Relaxed structures: TaWSe2Te2

One point defect at a time was put into TaWSe2Te2: Se-on-Te antisite (site 4 of 4); Ta vacancy (next to 3 Se and 3 Te). The perfect cell has 36 atoms. Its lattice was held, and the atoms relaxed.

A neutral Se-on-Te antisite (site 4 of 4) in TaWSe2Te2 (P3m1), 36-atom cell, relaxed in r2SCAN+rVV10:
{"group": "P31m", "cell": {"a": 6.049, "c": 27.228}, "sites": [["Se", "1a", 0, 0, 0.3019], ["Se", "1a", 0, 0, 0.4218], ["Se", "1a", 0, 0, 0.9496], ["Se", "2b", "1/3", "2/3", 0.3048], ["Se", "2b", "1/3", "2/3", 0.9496], ["Se", "3c", 0, 0.3333, 0.065], ["Se", "3c", 0, 0.3335, 0.1861], ["Ta", "1a", 0, 0, 0.1256], ["Ta", "2b", "1/3", "2/3", 0.1255], ["Ta", "3c", 0, 0.3333, 0.8907], ["Te", "1a", 0, 0, 0.8203], ["Te", "2b", "1/3", "2/3", 0.4289], ["Te", "2b", "1/3", "2/3", 0.8203], ["Te", "3c", 0, 0.3324, 0.5566], ["Te", "3c", 0, 0.3337, 0.6902], ["W", "1a", 0, 0, 0.6236], ["W", "2b", "1/3", "2/3", 0.6233], ["W", "3c", 0, 0.3249, 0.3622]]}

A neutral Se-on-Te antisite (site 4 of 4) in TaWSe2Te2 (P3m1), 36-atom cell, relaxed in rVV10:
{"group": "P31m", "cell": {"a": 6.138, "c": 27.317}, "sites": [["Se", "1a", 0, 0, 0.3009], ["Se", "1a", 0, 0, 0.4226], ["Se", "1a", 0, 0, 0.9506], ["Se", "2b", "1/3", "2/3", 0.3038], ["Se", "2b", "1/3", "2/3", 0.9506], ["Se", "3c", 0, 0.3333, 0.0644], ["Se", "3c", 0, 0.3335, 0.1872], ["Ta", "1a", 0, 0, 0.1258], ["Ta", "2b", "1/3", "2/3", 0.1258], ["Ta", "3c", 0, 0.3333, 0.8908], ["Te", "1a", 0, 0, 0.8194], ["Te", "2b", "1/3", "2/3", 0.4298], ["Te", "2b", "1/3", "2/3", 0.8194], ["Te", "3c", 0, 0.3323, 0.5553], ["Te", "3c", 0, 0.3337, 0.691], ["W", "1a", 0, 0, 0.6234], ["W", "2b", "1/3", "2/3", 0.623], ["W", "3c", 0, 0.3249, 0.3621]]}

A neutral Ta vacancy (next to 3 Se and 3 Te) in TaWSe2Te2 (P3m1), 36-atom cell, relaxed in r2SCAN+rVV10:
{"group": "P31m", "cell": {"a": 6.049, "c": 27.228}, "sites": [["Se", "1a", 0, 0, 0.0652], ["Se", "1a", 0, 0, 0.1861], ["Se", "2b", "1/3", "2/3", 0.0651], ["Se", "2b", "1/3", "2/3", 0.1862], ["Se", "3c", 0, 0.6667, 0.302], ["Se", "3c", 0, 0.6718, 0.9499], ["Ta", "2b", "1/3", "2/3", 0.8982], ["Ta", "3c", 0, 0.6665, 0.1257], ["Te", "1a", 0, 0, 0.5555], ["Te", "1a", 0, 0, 0.6898], ["Te", "2b", "1/3", "2/3", 0.5559], ["Te", "2b", "1/3", "2/3", 0.689], ["Te", "3c", 0, 0.6384, 0.8204], ["Te", "3c", 0, 0.6666, 0.4273], ["W", "1a", 0, 0, 0.3601], ["W", "2b", "1/3", "2/3", 0.3601], ["W", "3c", 0, 0.6682, 0.6225]]}

A neutral Ta vacancy (next to 3 Se and 3 Te) in TaWSe2Te2 (P3m1), 36-atom cell, relaxed in rVV10:
{"group": "P31m", "cell": {"a": 6.138, "c": 27.317}, "sites": [["Se", "1a", 0, 0, 0.0642], ["Se", "1a", 0, 0, 0.1869], ["Se", "2b", "1/3", "2/3", 0.0641], ["Se", "2b", "1/3", "2/3", 0.1869], ["Se", "3c", 0, 0.6667, 0.3008], ["Se", "3c", 0, 0.6731, 0.9504], ["Ta", "2b", "1/3", "2/3", 0.898], ["Ta", "3c", 0, 0.6665, 0.1255], ["Te", "1a", 0, 0, 0.5549], ["Te", "1a", 0, 0, 0.6911], ["Te", "2b", "1/3", "2/3", 0.5551], ["Te", "2b", "1/3", "2/3", 0.6905], ["Te", "3c", 0, 0.6494, 0.8201], ["Te", "3c", 0, 0.6667, 0.428], ["W", "1a", 0, 0, 0.3599], ["W", "2b", "1/3", "2/3", 0.3599], ["W", "3c", 0, 0.6676, 0.6228]]}
